Relaxed structures: Hf2Mo2C3

In Hf2Mo2C3, every Mo atom was replaced by Ti, V or Ta. Each began in the structure of Hf2Mo2C3, and the atoms and the lattice relaxed within its symmetry.

Hf2Mo2C3 (I4/mmm), relaxed in PBEsol:
{"group": "I4/mmm", "cell": {"a": 4.491, "c": 8.55}, "sites": [["C", "2a", 0, 0, 0], ["C", "4d", 0, 0.5, 0.25], ["Hf", "4e", 0, 0, 0.2514], ["Mo", "4c", 0, 0.5, 0]]}

Hf2Mo2C3 (I4/mmm), relaxed in r2SCAN+SOC:
{"group": "I4/mmm", "cell": {"a": 4.525, "c": 8.587}, "sites": [["C", "2a", 0, 0, 0], ["C", "4d", 0, 0.5, 0.25], ["Hf", "4e", 0, 0, 0.2508], ["Mo", "4c", 0, 0.5, 0]]}

Hf2Ti2C3 (I4/mmm), relaxed in PBEsol:
{"group": "I4/mmm", "cell": {"a": 4.505, "c": 8.767}, "sites": [["C", "2a", 0, 0, 0], ["C", "4d", 0, 0.5, 0.25], ["Hf", "4e", 0, 0, 0.2435], ["Ti", "4c", 0, 0.5, 0]]}

Hf2Ti2C3 (I4/mmm), relaxed in r2SCAN+SOC:
{"group": "I4/mmm", "cell": {"a": 4.537, "c": 8.827}, "sites": [["C", "2a", 0, 0, 0], ["C", "4d", 0, 0.5, 0.25], ["Hf", "4e", 0, 0, 0.2424], ["Ti", "4c", 0, 0.5, 0]]}

Hf2V2C3 (I4/mmm), relaxed in PBEsol:
{"group": "I4/mmm", "cell": {"a": 4.472, "c": 8.31}, "sites": [["C", "2a", 0, 0, 0], ["C", "4d", 0, 0.5, 0.25], ["Hf", "4e", 0, 0, 0.2532], ["V", "4c", 0, 0.5, 0]]}

Hf2V2C3 (I4/mmm), relaxed in r2SCAN+SOC:
{"group": "I4/mmm", "cell": {"a": 4.524, "c": 8.28}, "sites": [["C", "2a", 0, 0, 0], ["C", "4d", 0, 0.5, 0.25], ["Hf", "4e", 0, 0, 0.2542], ["V", "4c", 0, 0.5, 0]]}

Hf2Ta2C3 (I4/mmm), relaxed in PBEsol:
{"group": "I4/mmm", "cell": {"a": 4.528, "c": 8.855}, "sites": [["C", "2a", 0, 0, 0], ["C", "4d", 0, 0.5, 0.25], ["Hf", "4e", 0, 0, 0.2455], ["Ta", "4c", 0, 0.5, 0]]}

Hf2Ta2C3 (I4/mmm), relaxed in r2SCAN+SOC:
{"group": "I4/mmm", "cell": {"a": 4.557, "c": 8.891}, "sites": [["C", "2a", 0, 0, 0], ["C", "4d", 0, 0.5, 0.25], ["Hf", "4e", 0, 0, 0.2454], ["Ta", "4c", 0, 0.5, 0]]}

Hf2Ti2C3 (I4/mmm), held on the lattice of Hf2Mo2C3, relaxed in r2SCAN:
{"group": "I4/mmm", "cell": {"a": 4.529, "c": 8.585}, "sites": [["C", "2a", 0, 0, 0], ["C", "4d", 0, 0.5, 0.25], ["Hf", "4e", 0, 0, 0.2462], ["Ti", "4c", 0, 0.5, 0]]}

Hf2Ti2C3 (I4/mmm), held on the lattice of Hf2Mo2C3, relaxed in PBEsol:
{"group": "I4/mmm", "cell": {"a": 4.491, "c": 8.55}, "sites": [["C", "2a", 0, 0, 0], ["C", "4d", 0, 0.5, 0.25], ["Hf", "4e", 0, 0, 0.2469], ["Ti", "4c", 0, 0.5, 0]]}

Hf2Ti2C3 (I4/mmm), held on the lattice of Hf2Mo2C3, relaxed in r2SCAN+SOC:
{"group": "I4/mmm", "cell": {"a": 4.525, "c": 8.587}, "sites": [["C", "2a", 0, 0, 0], ["C", "4d", 0, 0.5, 0.25], ["Hf", "4e", 0, 0, 0.2461], ["Ti", "4c", 0, 0.5, 0]]}
